Magnetic moments of NaB2VO6 (Pmn21)

The starting structure is that of KB2TaO6 (Pmn21), with Ta replaced by V, and K replaced by Na.

VASP relaxed the atoms and the lattice in PBE+U, with PBE PAW potentials (B, O, Na_pv, V_pv), a 520 eV cutoff, Gaussian smearing of 0.05 eV, U = 3.25 eV on V d and 3×5×3 k-points along the computed cell's own vectors. r2SCAN was run once at that geometry, with no U, from the same starting spins. The spins are collinear and spin–orbit coupling is left out, so no moment has an orbital part. An atom's moment is the part within a sphere round it, so the atoms' moments needn't add up to the cell's.

Computing times, on virtual CPUs of a shared Intel Xeon server
Method | k-points | Work | Runs | Total CPU time
PBE+U (VASP) | 3×5×3 | 1 cell of 20 atoms, relaxed | 5 | 30 min
r2SCAN (VASP) | 3×5×3 | 1 cell of 20 atoms, fixed geometry | 1 | 20 min
A total includes any relaxation, mostly from another method's geometry, and further runs for band edges, spin states, other properties or references, whose cells and meshes can differ.

A machine-learned potential finds that the relaxed structure, once disturbed, distorts and gains about 10 meV per atom or more. The atoms moved far, or the cell changed much in shape, as it relaxed. So its bonds may not be those of the starting structure. The PBE+U formation energy is against the pure elements, each relaxed by the same method but with no U on V. It includes the fitted corrections of Wang et al. (2021) that the Materials Project uses: −0.687 eV for each O and −1.700 eV for each V. In a test on known compounds, such values lay typically 0.05 eV per atom from measured enthalpies, and over 0.18 in one case of ten. It doesn't show whether the crystal is stable against other compounds.

The crystal is orthorhombic, Pmn21 (No. 31), with a = 7.359 Å, b = 4.590 Å, c = 8.077 Å. These and the sites are of the conventional cell, and the computed one has 20 atoms.

Element | Site | Position | Spin moment in PBE+U (μB) | Spin moment in r2SCAN (μB)
B | 4b | 0.3346, 0.0374, 0.4584 | 0.00 | 0.00
O | 4b | 0.1768, 0.1632, 0.4076 | 0.00 | 0.00
O | 2a | 0, 0.6148, 0.2547 | 0.00 | 0.00
O | 4b | 0.1746, 0.1600, 0.0856 | 0.00 | 0.00
O | 2a | 0, 0.8883, 0.8824 | 0.00 | 0.00
Na | 2a | 0, 0.7839, 0.5829 | 0.00 | 0.00
V | 2a | 0, 0.2589, 0.2498 | 0.00 | 0.00

Property | Method and value
Net spin moment of the 20-atom cell | PBE+U gives 0.00 μB, r2SCAN gives 0.00 μB
Formation energy | PBE+U gives −2.579 eV/atom
Volume | PBE+U gives 13.64 Å³ per atom

In PBE+U the state given has no atom with a moment of 0.1 μB or more, and a gap at the computed k-points. Its spins started with sizes of 3 μB on V. The crystal was first relaxed from a start with parallel spins, and one other pattern of signs was then tried at that geometry. That ended with much the same moments as the first. An order that wasn't tried may lie lower. The relaxation kept the symmetry of the atoms and their starting spins. Any distortions of under 0.02 Å were then averaged out.